Relaxed structures: ReAlSi

In ReAlSi, every Si atom was replaced by Sn or Pb. Each began in the structure of ReAlSi, and the atoms and the lattice relaxed within its symmetry.

ReAlSi (I4mm), relaxed in PBEsol (Quantum ESPRESSO):
{"group": "I4mm", "cell": {"a": 3.167, "c": 8.022}, "sites": [["Al", "2a", 0, 0, 0.6742], ["Re", "2a", 0, 0, 0.9999], ["Si", "2a", 0, 0, 0.348]]}

ReAlSi (I4mm), relaxed in SOGGA (VASP):
{"group": "I4mm", "cell": {"a": 3.162, "c": 8.021}, "sites": [["Al", "2a", 0, 0, 0.6743], ["Re", "2a", 0, 0, 0.0002], ["Si", "2a", 0, 0, 0.3477]]}

ReAlSn (I4mm), relaxed in SOGGA (VASP):
{"group": "I4mm", "cell": {"a": 3.353, "c": 8.6}, "sites": [["Al", "2a", 0, 0, 0.6628], ["Re", "2a", 0, 0, 0.0158], ["Sn", "2a", 0, 0, 0.3434]]}

ReAlSn (I4mm), relaxed in r2SCANh (VASP):
{"group": "I4mm", "cell": {"a": 3.36, "c": 8.608}, "sites": [["Al", "2a", 0, 0, 0.6617], ["Re", "2a", 0, 0, 0.0165], ["Sn", "2a", 0, 0, 0.3438]]}

ReAlSn (I4mm), relaxed in HSE06 (VASP):
{"group": "I4mm", "cell": {"a": 3.356, "c": 8.611}, "sites": [["Al", "2a", 0, 0, 0.6615], ["Re", "2a", 0, 0, 0.0166], ["Sn", "2a", 0, 0, 0.3441]]}

ReAlPb (I4mm), relaxed in SOGGA (VASP):
{"group": "I4mm", "cell": {"a": 3.381, "c": 9.031}, "sites": [["Al", "2a", 0, 0, 0.6531], ["Pb", "2a", 0, 0, 0.3434], ["Re", "2a", 0, 0, 0.0257]]}

ReAlPb (I4mm), relaxed in WC (GPAW):
{"group": "I4mm", "cell": {"a": 3.394, "c": 9.112}, "sites": [["Al", "2a", 0, 0, 0.6513], ["Pb", "2a", 0, 0, 0.3436], ["Re", "2a", 0, 0, 0.0271]]}

ReAlPb (I4mm), relaxed in r2SCANh (VASP):
{"group": "I4mm", "cell": {"a": 3.389, "c": 9.067}, "sites": [["Al", "2a", 0, 0, 0.6509], ["Pb", "2a", 0, 0, 0.3437], ["Re", "2a", 0, 0, 0.0275]]}

ReAlPb (I4mm), relaxed in HSE06 (VASP):
{"group": "I4mm", "cell": {"a": 3.382, "c": 9.069}, "sites": [["Al", "2a", 0, 0, 0.6506], ["Pb", "2a", 0, 0, 0.3438], ["Re", "2a", 0, 0, 0.0277]]}
